HfTiW4N2 (P21/m)

This crystal was modelled from HfTa2N (P4/nmm) by replacing Ta by W, then making a 2 + 2 superlattice of Hf and Ti (100) planes (on the ordered crystal's own axes).

r2SCAN: meta-GGA DFT (our DFT code), gave the structure
HSE06: hybrid DFT (our DFT code), relaxed for itself
MACE-MPA-0: machine-learned potential, relaxed for itself
HSEsol: hybrid DFT (our DFT code), relaxed for itself

Computing times, on virtual CPUs of a shared AMD EPYC server
Method | k-points | One run
r2SCAN (our DFT code) | 9×5×3 | 1.8 min on 1 CPU
r2SCAN (VASP) | 9×5×3 | not given
TM (VASP) | 9×5×3 | not given
TPSS (VASP) | 9×5×3 | not given
HSE06 (our DFT code) | 9×5×3 | 69 s on 8 CPUs
HSEsol (our DFT code) | 9×5×3 | 68 s on 8 CPUs
MACE-MPA-0 | n/a | under 1 s on 1 CPU
One run is the wall time to compute the 16-atom cell from scratch, at fixed geometry with those k-points, plus any analysis of its bands, orbitals and charges, which differs between methods.

HSE06 tends to make a metal's bands too wide and its moments too large, so a GGA is often nearer to measurement. HSEsol tends to make a metal's bands too wide and its moments too large, so a GGA is often nearer to measurement. HSEsol is HSE06's screened hybrid on PBEsol in place of PBE. The density of states is a broadened average over interpolated bands, and can be 20% or more from the value at the Fermi level itself.

{"space_group": "P21/m (No. 11)", "abc_angstrom": [6.274, 3.14, 10.884], "angles": [90, 90.09, 90], "sites": [["N", "2e", 0.6154, 0.75, 0.0908], ["N", "2e", 0.132, 0.75, 0.0923], ["Ti", "2e", 0.3777, 0.25, 0.1114], ["Hf", "2e", 0.8706, 0.25, 0.1095], ["W", "2e", 0.3742, 0.25, 0.4238], ["W", "2e", 0.1248, 0.75, 0.5775], ["W", "2e", 0.3799, 0.25, 0.7117], ["W", "2e", 0.1287, 0.75, 0.288]]}

At 0 K, PBEsol in our DFT code finds no imaginary vibration at the zone centre.

Formation energy (eV/atom): r2SCAN gives −0.841, HSE06 gives −0.775, MACE-MPA-0 gives −0.763
Volume per atom (Å³): r2SCAN gives 13.40, HSE06 gives 13.31, MACE-MPA-0 gives 13.44, HSEsol gives 13.06
Bulk modulus (GPa): MACE-MPA-0 gives 278
Density of states within 0.4 eV of E_F (states/eV per atom): r2SCAN gives 0.54, HSE06 gives 0.44, HSEsol gives 0.44

It has no band gap in r2SCAN, and the states at the Fermi level are mainly W d. It has none in HSE06 or HSEsol either.